Relaxed structures: Ti3Co3GeSi2

In Ti3Co3GeSi2, one Si atom in 6 was replaced by Al or Ni. All runs used one cell of 27 atoms, in which the atoms and the lattice relaxed.

Ti3Co3GeSi2 (P31m), relaxed in PBEsol (VASP):
{"group": "P31m", "cell": {"a": 5.975, "c": 3.736}, "sites": [["Co", "3c", 0, 0.7526, 0.0001], ["Ge", "1a", 0, 0, 0.5001], ["Si", "2b", "1/3", "2/3", 0.9999], ["Ti", "3c", 0, 0.4413, 0.4999]]}

Al substituting for Si in Ti3Co3GeSi2 (P31m), 1 in 6, relaxed in PBEsol (VASP):
{"group": "R3", "cell": {"a": 10.371, "c": 11.264}, "sites": [["Al", "3a", 0, 0, 0.0001], ["Co", "9b", 0.0749, 0.4932, 0.6657], ["Co", "9b", 0.0807, 0.2507, 0.6658], ["Co", "9b", 0.0815, 0.5011, 0.001], ["Ge", "9b", 0.0006, 0.3318, 0.1664], ["Si", "3a", 0, 0, 0.3353], ["Si", "3a", 0, 0, 0.6652], ["Si", "9b", 0.0061, 0.6688, 0.6668], ["Ti", "9b", 0.1833, 0.7034, 0.8388], ["Ti", "9b", 0.1844, 0.7046, 0.1666], ["Ti", "9b", 0.1855, 0.7068, 0.4952]]}

Ni substituting for Si in Ti3Co3GeSi2 (P31m), 1 in 6, relaxed in PBEsol (VASP):
{"group": "R3", "cell": {"a": 10.472, "c": 10.917}, "sites": [["Co", "9b", 0.0734, 0.4974, 0.6689], ["Co", "9b", 0.081, 0.2492, 0.3267], ["Co", "9b", 0.083, 0.5003, 0.3361], ["Ge", "9b", 0.0014, 0.3415, 0.1661], ["Ni", "3a", 0, 0, 0.0029], ["Si", "3a", 0, 0, 0.3281], ["Si", "3a", 0, 0, 0.6705], ["Si", "9b", 0.0001, 0.6598, 0.0005], ["Ti", "9b", 0.1842, 0.1459, 0.8443], ["Ti", "9b", 0.1855, 0.1441, 0.4988], ["Ti", "9b", 0.1899, 0.1426, 0.1582]]}
